Ti3Ir2CoIn2Al (Amm2)

This crystal was derived from Ti3Ir2CoGa2Al (Amm2) by replacing Ga by In.

How was it computed?
VASP relaxed the cell in PBEsol, with PBE PAW potentials (Al, Ti_sv, Co, In_d, Ir), a 450 eV cutoff, Gaussian smearing of 0.1 eV. That geometry also served for r2SCAN (GPAW). A copy was also relaxed with the machine-learned potential MACE-MPA-0.

Computing times, on virtual CPUs of a shared Intel Xeon server
Method | k-points | One run
PBEsol (VASP) | 12×6×6 | not given
r2SCAN (GPAW) | 12×6×6 | 17 min on 8 CPUs
MS-PBEl (VASP) | 12×6×6 | not given
MACE-MPA-0 | n/a | under 1 s on 1 CPU
One run is the wall time to compute the 9-atom cell from scratch, at fixed geometry with those k-points, plus any analysis of its bands, orbitals and charges, which differs between methods.

The spins were started parallel, and another order may lie lower.

Where are the atoms?
The crystal is orthorhombic (Amm2). Its primitive cell in JSON:
{"lattice_angstrom": [[2.9981, 0.0, 0.0], [0.0, 6.3058, 3.696], [0.0, -6.3058, 3.696]], "species": ["Al", "Ti", "Ti", "Ti", "Co", "In", "In", "Ir", "Ir"], "fractional": [[0.5, 0.6531, 0.6531], [0.0, 0.9747, 0.9747], [0.0, 0.7572, 0.382], [0.0, 0.382, 0.7572], [0.0, 0.4068, 0.4068], [0.5, 0.3681, 0.1017], [0.5, 0.1017, 0.3681], [0.5, 0.027, 0.7013], [0.5, 0.7013, 0.027]]}

What does the calculation predict?
Property | PBEsol | MACE-MPA-0 | r2SCAN
Formation energy (eV/atom) | −0.568 | −0.554 | n/a
Spin moment per atom (μB) | 0.03 | n/a | 0.04
Volume per atom (Å³) | 15.53 | 16.04 | n/a
Bulk modulus (GPa) | n/a | 146 | n/a

It has no band gap in PBEsol.

What is known of its stability?
At 0 K, MACE-MPA-0 finds no imaginary vibration in a supercell of 36 atoms.